Cubic Ca6BiSiN2 from first principles

Ca6BiSiN2 was derived from Ca3GeN (Pm-3m) by replacing 50% of the Ge by Si in an ordered pattern, then replacing Ge by Bi.

How was it computed?
r2SCAN: meta-GGA DFT (our DFT code), gave the structure
PBEsol: plane-wave DFT (our DFT code), relaxed for itself
MACE-MPA-0: machine-learned potential, relaxed for itself
LDA: plane-wave DFT (VASP), relaxed for itself

Computing times, on virtual CPUs of a shared Intel Xeon (Granite Rapids) server
Method | k-points | One run
r2SCAN (our DFT code) | 6×6×6 | 22 s on 1 CPU
r2SCAN (VASP) | 6×6×6 | not given
PBEsol (our DFT code) | 6×6×6 | 13 s on 1 CPU
LDA (VASP) | 6×6×6 | not given
SCAN (VASP) | 6×6×6 | not given
MACE-MPA-0 | n/a | under 1 s on 1 CPU
One run is the wall time to compute the 10-atom cell from scratch, at fixed geometry with those k-points, plus any analysis of its bands, orbitals and charges, which differs between methods.

The density of states is a broadened average over interpolated bands, and can be 20% or more from the value at the Fermi level itself.

Where are the atoms?
The crystal is cubic (Fm-3m). Its primitive cell in extended XYZ format, in Å:
10
Lattice="4.8325 0 4.8325 0 4.8325 4.8325 0 -4.8325 4.8325" pbc="T T T"
N 2.416 -2.416 7.249
N 2.416 2.416 7.249
Ca 2.416 0 2.416
Ca 2.416 0 7.249
Ca 0 2.416 2.416
Ca 0 -2.416 2.416
Ca 2.416 -2.416 4.833
Ca 2.416 2.416 4.833
Si 0 0 0
Bi 0 0 4.833

What is known of its stability?
At 0 K, PBEsol finds no imaginary vibration at the zone centre, though MACE-MPA-0 finds a vibration that is very soft or unstable.

What does the calculation predict?
Property | r2SCAN | PBEsol | MACE-MPA-0 | LDA
Formation energy (eV/atom) | −0.976 | −0.898 | −0.837 | −1.052
Volume per atom (Å³) | 22.57 | 22.00 | 23.73 | 21.24
Bulk modulus (GPa) | 61 | 61 | 47 | 67
Density of states at E_F (states/eV per atom) | 0.49 | 0.51 | n/a | 0.49
Shear modulus (GPa) | 47 | 46 | 33 | 50
Debye temperature from elasticity (K) | 413 | 409 | 352 | 422
Highest phonon at Γ (cm⁻¹) | n/a | 413 | 321 | n/a

It has no band gap in r2SCAN, and the states at the Fermi level are mainly Si p, Ca d and N p.